Relaxed structures: WSn2

Films of WSn2 with (0001) faces were cut to different thicknesses. Each has the bulk's composition, and bare surfaces. The in-plane lattice was held at the bulk's, and all atoms relaxed.

WSn2 (P6222), relaxed in PBE (Quantum ESPRESSO):
{"group": "P6_222", "cell": {"a": 5.251, "c": 7.521}, "sites": [["Sn", "6j", 0.1692, 0.3384, 0.5], ["W", "3d", 0, 0.5, "1/6"]]}

The (0001) surface of WSn2 (P6222), 7.5 Å film, relaxed in PBE (Quantum ESPRESSO):
9
Lattice="5.2508 0 0 -2.6254 4.5473 0 0 0 18.0167" pbc="T T F"
Sn 0.048 1.56 6.325
Sn 2.577 2.987 6.325
W 2.625 0 6.783
Sn 3.978 0.735 9.008
W 1.313 2.274 9.008
Sn -1.352 3.812 9.008
W -1.313 2.274 11.234
Sn 1.327 0.822 11.691
Sn 1.298 3.725 11.691

The (0001) surface of WSn2 (P6222), 7.5 Å film, relaxed in r2SCAN (VASP):
9
Lattice="5.1893 0 0 -2.5947 4.4941 0 0 0 18.0167" pbc="T T F"
Sn 0.052 1.544 6.381
Sn 2.543 2.95 6.381
W 2.595 0 6.805
Sn 3.931 0.726 9.008
W 1.297 2.247 9.008
Sn -1.337 3.768 9.008
W -1.297 2.247 11.211
Sn 1.312 0.817 11.636
Sn 1.283 3.677 11.636

The (0001) surface of WSn2 (P6222), 10.0 Å film, relaxed in PBE (Quantum ESPRESSO):
12
Lattice="5.2508 0 0 -2.6254 4.5473 0 0 0 20.525" pbc="T T F"
Sn 0.061 1.562 6.335
Sn 2.564 2.986 6.335
W 2.625 0 6.834
Sn 3.986 0.797 9.021
W 1.313 2.274 9.042
Sn -1.361 3.75 9.021
Sn 1.265 0.797 11.504
W -1.313 2.274 11.483
Sn 1.361 3.75 11.504
W 2.625 0 13.691
Sn -0.061 1.562 14.19
Sn 2.687 2.986 14.19

The (0001) surface of WSn2 (P6222), 12.5 Å film, relaxed in PBE (Quantum ESPRESSO):
15
Lattice="5.2508 0 0 -2.6254 4.5473 0 0 0 23.0333" pbc="T T F"
Sn 0.063 1.56 6.331
Sn 2.562 2.987 6.331
W 2.625 0 6.86
Sn 4.012 0.809 9.015
Sn -1.386 3.738 9.015
W 1.313 2.274 9.054
Sn 1.336 0.771 11.517
W -1.313 2.274 11.517
Sn 1.289 3.776 11.517
W 2.625 0 13.98
Sn -0.081 1.478 14.019
Sn 2.706 3.07 14.019
W 1.313 2.274 16.173
Sn 3.868 0.725 16.702
Sn -1.243 3.822 16.702

The (0001) surface of WSn2 (P6222), 15.0 Å film, relaxed in PBE (Quantum ESPRESSO):
18
Lattice="5.2508 0 0 -2.6254 4.5473 0 0 0 25.5416" pbc="T T F"
Sn 0.066 1.559 6.333
Sn 2.56 2.988 6.333
W 2.625 0 6.87
Sn 4.014 0.816 9.016
Sn -1.388 3.732 9.016
W 1.313 2.274 9.067
Sn 1.337 0.755 11.513
W -1.313 2.274 11.538
Sn 1.288 3.792 11.513
W 2.625 0 14.003
Sn -0.015 1.536 14.029
Sn 2.64 3.012 14.029
Sn 3.926 0.664 16.525
W 1.313 2.274 16.475
Sn -1.301 3.884 16.525
W -1.313 2.274 18.672
Sn 1.318 0.837 19.208
Sn 1.308 3.711 19.208

The (0001) surface of WSn2 (P6222), 15.0 Å film, relaxed in r2SCAN (VASP):
18
Lattice="5.1893 0 0 -2.5947 4.4941 0 0 0 25.5416" pbc="T T F"
Sn 0.067 1.542 6.402
Sn 2.527 2.952 6.402
W 2.595 0 6.9
Sn 3.961 0.8 9.041
Sn -1.367 3.694 9.041
W 1.297 2.247 9.086
Sn 1.321 0.747 11.522
W -1.297 2.247 11.541
Sn 1.274 3.747 11.522
W 2.595 0 14
Sn -0.014 1.517 14.019
Sn 2.608 2.977 14.019
Sn 3.883 0.663 16.5
W 1.297 2.247 16.456
Sn -1.288 3.831 16.5
W -1.297 2.247 18.641
Sn 1.302 0.829 19.14
Sn 1.293 3.665 19.14
